Relaxed structures: CuBSe2

In CuBSe2, one B atom in 10 was replaced by Cr, Mn or Au. All runs used one cell of 40 atoms, in which the atoms and the lattice relaxed.

Cr substituting for B in CuBSe2 (I-42d), 1 in 10, spin-polarized, relaxed in r2SCAN:
{"group": "I-4", "cell": {"a": 11.824, "c": 9.932}, "sites": [["B", "2a", 0, 0, 0], ["B", "8g", 0.102, 0.1969, 0.2515], ["B", "8g", 0.1071, 0.706, 0.4868], ["Cr", "2d", 0, 0.5, 0.75], ["Cu", "2b", 0, 0, 0.5], ["Cu", "2c", 0, 0.5, 0.25], ["Cu", "8g", 0.0937, 0.2018, 0.7571], ["Cu", "8g", 0.1025, 0.701, 0.0095], ["Se", "8g", 0.0303, 0.8619, 0.1274], ["Se", "8g", 0.0385, 0.3282, 0.37], ["Se", "8g", 0.066, 0.3576, 0.9018], ["Se", "8g", 0.0677, 0.84, 0.6218], ["Se", "8g", 0.2398, 0.2533, 0.1338]]}

Cr substituting for B in CuBSe2 (I-42d), 1 in 10, spin-polarized, relaxed in PBEsol:
{"group": "I-4", "cell": {"a": 11.725, "c": 9.864}, "sites": [["B", "2a", 0, 0, 0], ["B", "8g", 0.1022, 0.1977, 0.2514], ["B", "8g", 0.1069, 0.7064, 0.4877], ["Cr", "2d", 0, 0.5, 0.75], ["Cu", "2b", 0, 0, 0.5], ["Cu", "2c", 0, 0.5, 0.25], ["Cu", "8g", 0.094, 0.2004, 0.7567], ["Cu", "8g", 0.1018, 0.7003, 0.0079], ["Se", "8g", 0.0304, 0.8608, 0.1268], ["Se", "8g", 0.0388, 0.3293, 0.3708], ["Se", "8g", 0.0663, 0.3576, 0.8988], ["Se", "8g", 0.0674, 0.8406, 0.6221], ["Se", "8g", 0.2403, 0.2533, 0.1336]]}

Mn substituting for B in CuBSe2 (I-42d), 1 in 10, spin-polarized, relaxed in r2SCAN:
{"group": "I-4", "cell": {"a": 11.87, "c": 9.884}, "sites": [["B", "2a", 0, 0, 0], ["B", "8g", 0.1028, 0.198, 0.2519], ["B", "8g", 0.1083, 0.7059, 0.4889], ["Cu", "2b", 0, 0, 0.5], ["Cu", "2c", 0, 0.5, 0.25], ["Cu", "8g", 0.0946, 0.1977, 0.7562], ["Cu", "8g", 0.1016, 0.7006, 0.0083], ["Mn", "2d", 0, 0.5, 0.75], ["Se", "8g", 0.0286, 0.8611, 0.127], ["Se", "8g", 0.0379, 0.3288, 0.3712], ["Se", "8g", 0.0678, 0.3542, 0.8993], ["Se", "8g", 0.0684, 0.8405, 0.6219], ["Se", "8g", 0.2404, 0.2536, 0.1338]]}

Mn substituting for B in CuBSe2 (I-42d), 1 in 10, spin-polarized, relaxed in PBEsol:
{"group": "I-4", "cell": {"a": 11.753, "c": 9.827}, "sites": [["B", "2a", 0, 0, 0], ["B", "8g", 0.1026, 0.1984, 0.2516], ["B", "8g", 0.1075, 0.7063, 0.4893], ["Cu", "2b", 0, 0, 0.5], ["Cu", "2c", 0, 0.5, 0.25], ["Cu", "8g", 0.0946, 0.1979, 0.756], ["Cu", "8g", 0.1013, 0.7001, 0.0075], ["Mn", "2d", 0, 0.5, 0.75], ["Se", "8g", 0.0293, 0.8604, 0.1266], ["Se", "8g", 0.0383, 0.3297, 0.3716], ["Se", "8g", 0.0672, 0.3555, 0.8969], ["Se", "8g", 0.0679, 0.8409, 0.6222], ["Se", "8g", 0.2406, 0.2535, 0.1333]]}

Au substituting for B in CuBSe2 (I-42d), 1 in 10, relaxed in r2SCAN:
{"group": "I-4", "cell": {"a": 11.883, "c": 9.9}, "sites": [["Au", "2d", 0, 0.5, 0.75], ["B", "2a", 0, 0, 0], ["B", "8g", 0.1037, 0.1975, 0.2525], ["B", "8g", 0.1092, 0.706, 0.4883], ["Cu", "2b", 0, 0, 0.5], ["Cu", "2c", 0, 0.5, 0.25], ["Cu", "8g", 0.0951, 0.1981, 0.7577], ["Cu", "8g", 0.1023, 0.7014, 0.0113], ["Se", "8g", 0.028, 0.8618, 0.128], ["Se", "8g", 0.0375, 0.3283, 0.3704], ["Se", "8g", 0.0678, 0.3496, 0.9047], ["Se", "8g", 0.0679, 0.8397, 0.622], ["Se", "8g", 0.2417, 0.2525, 0.1344]]}

Au substituting for B in CuBSe2 (I-42d), 1 in 10, relaxed in PBEsol:
{"group": "I-4", "cell": {"a": 11.777, "c": 9.855}, "sites": [["Au", "2d", 0, 0.5, 0.75], ["B", "2a", 0, 0, 0], ["B", "8g", 0.104, 0.1976, 0.2521], ["B", "8g", 0.1088, 0.7063, 0.4882], ["Cu", "2b", 0, 0, 0.5], ["Cu", "2c", 0, 0.5, 0.25], ["Cu", "8g", 0.0951, 0.1976, 0.7574], ["Cu", "8g", 0.1029, 0.7013, 0.0121], ["Se", "8g", 0.0283, 0.8614, 0.128], ["Se", "8g", 0.0377, 0.329, 0.3702], ["Se", "8g", 0.0672, 0.349, 0.9044], ["Se", "8g", 0.0673, 0.84, 0.6221], ["Se", "8g", 0.2424, 0.2521, 0.1341]]}
